Mg2Y2HgAu3 (I4mm)

Mg2Y2HgAu3 was built from MgYAu2 (P4/mmm) by replacing 25% of the Au by Ag in an ordered pattern, then replacing Ag by Hg.

Structure relaxed by r2SCAN in our DFT code. Relaxed separately: the hybrid HSE06 (our DFT code), PBEsol (our DFT code) and the machine-learned potential PET-MAD-S 1.6.

Computing times, on virtual CPUs of a shared AMD EPYC server
Method | k-points | One run
r2SCAN (our DFT code) | 7×7×7 | 60 s on 1 CPU
r2SCAN (VASP) | 7×7×7 | not given
PBEsol (our DFT code) | 7×7×7 | 53 s on 1 CPU
r2SCAN+SOC (our DFT code) | 7×7×7 | 83 s on 2 CPUs
TM (VASP) | 7×7×7 | not given
HSE12s (our DFT code) | 6×6×6 | 68 s on 6 CPUs
HSE06 (our DFT code) | 6×6×6 | 72 s on 6 CPUs
PET-MAD-S 1.6 | n/a | under 1 s on 1 CPU
One run is the wall time to compute the 8-atom cell from scratch, at fixed geometry with those k-points, plus any analysis of its bands, orbitals and charges, which differs between methods.

HSE06 tends to make a metal's bands too wide and its moments too large, so a GGA is often nearer to measurement. The density of states is a broadened average over interpolated bands, and can be 20% or more from the value at the Fermi level itself.

The crystal is tetragonal (I4mm). Its primitive cell in extended XYZ format, in Å:
8
Lattice="-3.4409 3.4409 0 -3.4409 -3.4409 0 3.4409 0 7.0751" pbc="T T T"
Mg 0 0 3.588
Mg -3.441 0 3.588
Y -3.441 0 7.018
Y 0 0 7.018
Hg -1.72 -1.72 1.954
Au -1.72 1.72 1.854
Au -1.72 -1.72 5.156
Au -1.72 1.72 5.2

Property | r2SCAN | HSE06 | PBEsol | PET-MAD-S 1.6
Formation energy (eV/atom) | −0.677 | −0.665 | −0.662 | −0.664
Volume per atom (Å³) | 20.94 | 21.21 | 20.55 | 21.08
Bulk modulus (GPa) | n/a | 72 | 78 | 67
Density of states at E_F (states/eV per atom) | 0.47 | 0.38 | 0.50 | n/a
Shear modulus (GPa) | n/a | 34 | n/a | 25
Debye temperature from elasticity (K) | n/a | 222 | n/a | 190
Highest phonon at Γ (cm⁻¹) | 221 | 217 | 229 | 224

It has no band gap in r2SCAN. It has none in HSE12s or HSE06 either.

At 0 K, r2SCAN finds no imaginary vibration at the zone centre.